Relaxed structures: AgAu2

Biaxial strain was applied to AgAu2 in the (001) plane. Positive strain is tensile. The atoms and the rest of the lattice relaxed, so that the only stress is the imposed one.

AgAu2 (Cmcm), -1% biaxial strain in the (001) plane, relaxed in PBE (VASP):
{"group": "Cmcm", "cell": {"a": 4.131, "b": 12.241, "c": 4.217}, "sites": [["Ag", "4c", 0, 0.4166, 0.25], ["Au", "4c", 0, 0.0826, 0.25], ["Au", "4c", 0, 0.2496, 0.75]]}

AgAu2 (Cmcm), -0.5% biaxial strain in the (001) plane, relaxed in PBE (VASP):
{"group": "Cmcm", "cell": {"a": 4.152, "b": 12.303, "c": 4.188}, "sites": [["Ag", "4c", 0, 0.4166, 0.25], ["Au", "4c", 0, 0.0826, 0.25], ["Au", "4c", 0, 0.2496, 0.75]]}

AgAu2 (Cmcm), +0.5% biaxial strain in the (001) plane, relaxed in PBE (VASP):
{"group": "Cmcm", "cell": {"a": 4.193, "b": 12.427, "c": 4.127}, "sites": [["Ag", "4c", 0, 0.4165, 0.75], ["Au", "4c", 0, 0.0825, 0.75], ["Au", "4c", 0, 0.2494, 0.25]]}

AgAu2 (Cmcm), +1% biaxial strain in the (001) plane, relaxed in PBE (VASP):
{"group": "Cmcm", "cell": {"a": 4.214, "b": 12.489, "c": 4.094}, "sites": [["Ag", "4c", 0, 0.4165, 0.75], ["Au", "4c", 0, 0.0825, 0.75], ["Au", "4c", 0, 0.2493, 0.25]]}

AgAu2 (Cmcm), +1% biaxial strain in the (001) plane, other dimensions held, relaxed in PBE (VASP):
{"group": "Cmcm", "cell": {"a": 4.214, "b": 12.489, "c": 4.158}, "sites": [["Ag", "4c", 0, 0.4164, 0.75], ["Au", "4c", 0, 0.0825, 0.75], ["Au", "4c", 0, 0.2494, 0.25]]}
